Relaxed structures: CaF2

Biaxial strain was applied to CaF2 in the (110) plane. Positive strain is tensile. The atoms and the rest of the lattice relaxed, so that the only stress is the imposed one.

CaF2 (Fm-3m), relaxed in N12 (VASP):
{"group": "Fm-3m", "cell": {"a": 5.404}, "sites": [["Ca", "4a", 0, 0, 0], ["F", "8c", 0.25, 0.25, 0.25]]}

CaF2 (Fm-3m), relaxed in r2SCAN+D3(BJ) (our DFT code):
{"group": "Fm-3m", "cell": {"a": 5.42}, "sites": [["Ca", "4a", 0, 0, 0], ["F", "8c", 0.25, 0.25, 0.25]]}

CaF2 (Fm-3m), +1% biaxial strain in the (110) plane, relaxed in r2SCAN (our DFT code):
{"group": "Immm", "cell": {"a": 3.814, "b": 3.885, "c": 5.494}, "sites": [["Ca", "2a", 0, 0, 0], ["F", "4j", 0, 0.5, 0.2488]]}

CaF2 (Fm-3m), +1% biaxial strain in the (110) plane, relaxed in PBEsol (our DFT code):
{"group": "Immm", "cell": {"a": 3.8, "b": 3.871, "c": 5.475}, "sites": [["Ca", "2a", 0, 0, 0], ["F", "4j", 0, 0.5, 0.2489]]}

CaF2 (Fm-3m), +1% biaxial strain in the (110) plane, relaxed in N12 (VASP):
{"group": "Immm", "cell": {"a": 3.789, "b": 3.86, "c": 5.458}, "sites": [["Ca", "2a", 0, 0, 0], ["F", "4j", 0, 0.5, 0.2487]]}

CaF2 (Fm-3m), +1% biaxial strain in the (110) plane, relaxed in r2SCAN+D3(BJ) (our DFT code):
{"group": "Immm", "cell": {"a": 3.8, "b": 3.871, "c": 5.474}, "sites": [["Ca", "2a", 0, 0, 0], ["F", "4j", 0, 0.5, 0.2487]]}

CaF2 (Fm-3m), +1% biaxial strain in the (110) plane, relaxed in LDA (CP2K):
{"group": "Immm", "cell": {"a": 3.763, "b": 3.833, "c": 5.421}, "sites": [["Ca", "2a", 0, 0, 0], ["F", "4j", 0, 0.5, 0.2487]]}

CaF2 (Fm-3m), +2% biaxial strain in the (110) plane, relaxed in r2SCAN (our DFT code):
{"group": "Immm", "cell": {"a": 3.783, "b": 3.923, "c": 5.548}, "sites": [["Ca", "2a", 0, 0, 0], ["F", "4j", 0, 0.5, 0.2477]]}

CaF2 (Fm-3m), +2% biaxial strain in the (110) plane, relaxed in PBEsol (our DFT code):
{"group": "Immm", "cell": {"a": 3.769, "b": 3.91, "c": 5.529}, "sites": [["Ca", "2a", 0, 0, 0], ["F", "4j", 0, 0.5, 0.2479]]}

CaF2 (Fm-3m), +2% biaxial strain in the (110) plane, relaxed in N12 (VASP):
{"group": "Immm", "cell": {"a": 3.758, "b": 3.898, "c": 5.512}, "sites": [["Ca", "2a", 0, 0, 0], ["F", "4j", 0, 0.5, 0.2478]]}

CaF2 (Fm-3m), +2% biaxial strain in the (110) plane, relaxed in r2SCAN+D3(BJ) (our DFT code):
{"group": "Immm", "cell": {"a": 3.769, "b": 3.909, "c": 5.529}, "sites": [["Ca", "2a", 0, 0, 0], ["F", "4j", 0, 0.5, 0.2476]]}

CaF2 (Fm-3m), +2% biaxial strain in the (110) plane, relaxed in LDA (CP2K):
{"group": "Immm", "cell": {"a": 3.732, "b": 3.871, "c": 5.475}, "sites": [["Ca", "2a", 0, 0, 0], ["F", "4j", 0, 0.5, 0.2474]]}

CaF2 (Fm-3m), +3% biaxial strain in the (110) plane, relaxed in r2SCAN (our DFT code):
{"group": "Immm", "cell": {"a": 3.753, "b": 3.962, "c": 5.602}, "sites": [["Ca", "2a", 0, 0, 0], ["F", "4j", 0, 0.5, 0.2469]]}

CaF2 (Fm-3m), +3% biaxial strain in the (110) plane, relaxed in N12 (VASP):
{"group": "Immm", "cell": {"a": 3.729, "b": 3.936, "c": 5.566}, "sites": [["Ca", "2a", 0, 0, 0], ["F", "4j", 0, 0.5, 0.2472]]}

CaF2 (Fm-3m), +3% biaxial strain in the (110) plane, relaxed in r2SCAN+D3(BJ) (our DFT code):
{"group": "Immm", "cell": {"a": 3.739, "b": 3.948, "c": 5.583}, "sites": [["Ca", "2a", 0, 0, 0], ["F", "4j", 0, 0.5, 0.2466]]}

CaF2 (Fm-3m), +3% biaxial strain in the (110) plane, other dimensions held, relaxed in r2SCAN (our DFT code):
{"group": "Immm", "cell": {"a": 3.846, "b": 3.962, "c": 5.602}, "sites": [["Ca", "2a", 0, 0, 0], ["F", "4j", 0, 0.5, 0.2487]]}

CaF2 (Fm-3m), +3% biaxial strain in the (110) plane, other dimensions held, relaxed in N12 (VASP):
{"group": "Immm", "cell": {"a": 3.821, "b": 3.936, "c": 5.566}, "sites": [["Ca", "2a", 0, 0, 0], ["F", "4j", 0, 0.5, 0.2486]]}

CaF2 (Fm-3m), +3% biaxial strain in the (110) plane, other dimensions held, relaxed in r2SCAN+D3(BJ) (our DFT code):
{"group": "Immm", "cell": {"a": 3.833, "b": 3.948, "c": 5.583}, "sites": [["Ca", "2a", 0, 0, 0], ["F", "4j", 0, 0.5, 0.2485]]}
